Relaxed structures: VCl3

Biaxial strain was applied to a sheet of VCl3 in its plane. Positive strain is tensile. Only the atoms relaxed in the strained cells.

A sheet of VCl3, spin-polarized, relaxed in PBEsol (GPAW):
8
Lattice="5.9037 0 0 -2.9518 5.1128 0 0 0 15.7189" pbc="T T F"
Cl 3.842 0 6.502
Cl 1.031 1.785 6.502
Cl -1.921 3.327 6.502
V 2.952 1.704 7.859
V 0 3.409 7.859
Cl 2.062 0 9.217
Cl -1.031 1.785 9.217
Cl 1.921 3.327 9.217

A sheet of VCl3, +1.5% biaxial strain in its plane, spin-polarized, relaxed in PBEsol (GPAW):
8
Lattice="5.9923 0 0 -2.9961 5.1895 0 0 0 15.7189" pbc="T T F"
Cl 3.864 0 6.512
Cl 1.064 1.843 6.512
Cl -1.932 3.346 6.512
V 2.996 1.73 7.859
V 0 3.46 7.859
Cl 2.128 0 9.207
Cl -1.064 1.843 9.207
Cl 1.932 3.346 9.207

A sheet of VCl3, +3% biaxial strain in its plane, spin-polarized, relaxed in PBEsol (GPAW):
8
Lattice="6.0808 0 0 -3.0404 5.2661 0 0 0 15.7189" pbc="T T F"
Cl 3.868 0 6.517
Cl 1.107 1.917 6.517
Cl -1.934 3.35 6.517
V 3.04 1.755 7.859
V 0 3.511 7.859
Cl 2.213 0 9.202
Cl -1.107 1.917 9.202
Cl 1.934 3.35 9.202

A sheet of VCl3, +4.5% biaxial strain in its plane, spin-polarized, relaxed in PBEsol (GPAW):
8
Lattice="6.1694 0 0 -3.0847 5.3428 0 0 0 15.7189" pbc="T T F"
Cl 3.865 0 6.519
Cl 1.152 1.996 6.519
Cl -1.932 3.347 6.519
V 3.085 1.781 7.859
V 0 3.562 7.859
Cl 2.305 0 9.2
Cl -1.152 1.996 9.2
Cl 1.932 3.347 9.2
